Relaxed structures: PbZnGeS4

In PbZnGeS4, every Ge atom was replaced by Si, Ti or Sn. Each began in the structure of PbZnGeS4, and the atoms and the lattice relaxed within its symmetry.

PbZnSnS4 (R3m), held on the lattice of PbZnGeS4, relaxed in PBE+D3(BJ) (VASP):
{"group": "R3m", "cell": {"a": 3.661, "c": 41.64}, "sites": [["Pb", "3a", 0, 0, 0.0577], ["S", "3a", 0, 0, 0.1408], ["S", "3a", 0, 0, 0.5456], ["S", "3a", 0, 0, 0.6868], ["S", "3a", 0, 0, 0.9553], ["Sn", "3a", 0, 0, 0.843], ["Zn", "3a", 0, 0, 0.6055]]}
